Relaxed structures: Mo2Se2STe

In a sheet of Mo2Se2STe, every Mo atom was replaced by Nb or Re. Each began in the structure of Mo2Se2STe, and the atoms and the in-plane lattice relaxed within its symmetry.

A sheet of Nb2Se2STe, relaxed in PBEsol (GPAW):
6
Lattice="3.4282 0 0 0 5.9851 0 0 0 16.5648" pbc="T T F"
S 2.571 0.472 6.641
Se 0.857 3.51 6.551
Nb 2.571 2.4 8.116
Nb 0.857 5.582 8.146
Se 2.571 0.509 9.876
Te 0.857 3.506 10.028

A sheet of Re2Se2STe, unstable to distortion according to a learned potential, relaxed in PBEsol (GPAW):
6
Lattice="3.1344 0 0 0 5.9364 0 0 0 16.4953" pbc="T T F"
S 2.351 0.435 6.458
Se 0.784 3.527 6.704
Re 2.351 2.11 8.11
Re 0.784 5.715 8.112
Te 0.784 3.553 9.779
Se 2.351 0.509 9.994

A sheet of Nb2Se2STe, held on the lattice of Mo2Se2STe, relaxed in PBEsol (GPAW):
6
Lattice="3.2886 0 0 0 5.6819 0 0 0 16.6044" pbc="T T F"
Se 0.822 3.287 6.337
S 2.466 0.474 6.591
Nb 2.466 2.387 8.078
Nb 0.822 5.18 8.092
Se 2.466 0.492 9.807
Te 0.822 3.349 10.164
